Ga3AlN2Sb2 (P3m1)

This crystal was modelled from Ga3AlAs2Sb2 (P3m1; itself made from GaSb by substitution) by replacing As by N.

The geometry is from r2SCAN (our DFT code, 500 eV cutoff) under symmetry constraints. Values from the hybrid HSE06 (our DFT code) and PBEsol (our DFT code) follow a separate relaxation.

Computing times, on virtual CPUs of a shared Intel Xeon server
Method | k-points | One run
r2SCAN (our DFT code) | 12×12×3 | 2.5 min on 1 CPU
PBEsol (our DFT code) | 12×12×3 | 72 s on 1 CPU
rMGGAC (VASP) | 12×12×3 | not given
MN12-SX (VASP) | 7×7×2 | not given
HSE06 (our DFT code) | 11×11×3 | 1.8 min on 6 CPUs
One run is the wall time to compute the 8-atom cell from scratch, at fixed geometry with those k-points, plus any analysis of its bands, orbitals and charges, which differs between methods.

An atom moved by 1.5 Å as the cell relaxed, so its bonds may not be those that it was built with. The cell's proportions changed by 55% as it relaxed. A machine-learned potential finds that this structure, once disturbed, distorts and gains at least 25 meV per atom. HSE06 tends to make a metal's bands too wide and its moments too large, so a GGA is often nearer to measurement. The density of states is a broadened average over interpolated bands, and can be 20% or more from the value at the Fermi level itself.

data_Ga3AlN2Sb2
_symmetry_space_group_name_H-M 'P3m1'
_symmetry_Int_Tables_number 156
_cell_length_a 3.127
_cell_length_b 3.127
_cell_length_c 17.428
_cell_angle_alpha 90
_cell_angle_beta 90
_cell_angle_gamma 120
loop_
_atom_site_label
_atom_site_fract_x
_atom_site_fract_y
_atom_site_fract_z
Al1 0.3333 0.6667 0.2729
Ga1 0 0 0.1244
Ga2 0.3333 0.6667 0.786
Ga3 0 0 0.421
N1 0.3333 0.6667 0.3815
N2 0 0 0.2398
Sb1 0.3333 0.6667 0.9477
Sb2 0 0 0.5765

At 0 K, r2SCAN finds it unstable, with imaginary vibration at the zone centre (down to 30i cm⁻¹).

Property | r2SCAN | HSE06 | PBEsol
Formation energy (eV/atom) | −0.325 | −0.293 | −0.318
Volume per atom (Å³) | 18.45 | 17.88 | 17.28
Density of states at E_F (states/eV per atom) | 0.22 | 0.24 | 0.37
Highest phonon at Γ (cm⁻¹) | 713 | n/a | 674

It has no band gap in r2SCAN, and the states at the Fermi level are mainly Sb p and Ga p. It has none in HSE06 either.